Relaxed structures: Cd4TeSe3

One point defect at a time was put into Cd4TeSe3: Te-on-Cd antisite; Se vacancy; Te vacancy. The perfect cell has 32 atoms. Its lattice was held, and the atoms relaxed.

A neutral Te-on-Cd antisite in Cd4TeSe3 (P-43m), 32-atom cell, relaxed in PBEsol (GPAW):
{"group": "R3m", "cell": {"a": 17.46, "c": 10.692}, "sites": [["Cd", "9b", 0.0009, 0.5004, 0.991], ["Cd", "9b", 0.0807, 0.1614, 0.6635], ["Cd", "9b", 0.1627, 0.0814, 0.3407], ["Cd", "18c", 0.0029, 0.2551, 0.0136], ["Se", "9b", 0.091, 0.1819, 0.9112], ["Se", "9b", 0.1681, 0.0841, 0.5861], ["Se", "18c", 0.0855, 0.4176, 0.9246], ["Te", "3a", 0, 0, 0.2342], ["Te", "3a", 0, 0, 0.9106], ["Te", "9b", 0.1676, 0.3353, 0.5829]]}

A neutral Se vacancy in Cd4TeSe3 (P-43m), 32-atom cell, relaxed in PBEsol (GPAW):
31
Lattice="0 -6.173 8.73 8.73 6.173 0 -8.73 6.173 0" pbc="T T T"
Se 2.238 1.61 0.006
Se -2.263 7.783 0.007
Cd -4.377 6.166 0.815
Te 0.051 -1.43 2.194
Cd -1.808 2.641 2.194
Cd 2.18 3.094 2.194
Cd 6.522 3.094 2.194
Se 4.352 4.65 2.194
Te -0.077 4.744 2.194
Cd 1.781 8.813 2.194
Cd -4.377 6.166 3.572
Se 2.238 1.61 4.381
Se 6.467 1.61 4.381
Cd 4.352 6.108 4.415
Cd 0.095 0.107 4.536
Se -2.198 1.48 4.456
Cd -0.12 6.28 4.537
Se 2.172 7.653 4.456
Te -4.378 4.823 6.203
Cd -2.224 -3.048 6.534
Cd 2.198 3.126 6.533
Cd 2.198 -3.047 6.584
Se -0.013 -1.565 6.559
Cd -2.224 3.125 6.584
Se -0.013 4.608 6.559
Te -4.378 -1.35 6.915
Cd -8.635 0.107 8.581
Cd -0.12 0.107 8.581
Cd 4.352 -0.065 8.702
Se 2.172 1.48 8.661
Se 6.532 1.48 8.661

A neutral Te vacancy in Cd4TeSe3 (P-43m), 32-atom cell, relaxed in PBEsol (GPAW):
{"group": "R3m", "cell": {"a": 17.46, "c": 10.692}, "sites": [["Cd", "3a", 0, 0, 0.2091], ["Cd", "9b", 0.0816, 0.1631, 0.9202], ["Cd", "9b", 0.1228, 0.0614, 0.5805], ["Cd", "9b", 0.1671, 0.3341, 0.5702], ["Cd", "18c", 0.0086, 0.26, 0.2604], ["Se", "9b", 0.085, 0.1701, 0.1711], ["Se", "9b", 0.1634, 0.0817, 0.8288], ["Se", "18c", 0.0962, 0.4272, 0.1735], ["Te", "9b", 0.1684, 0.3368, 0.8333]]}
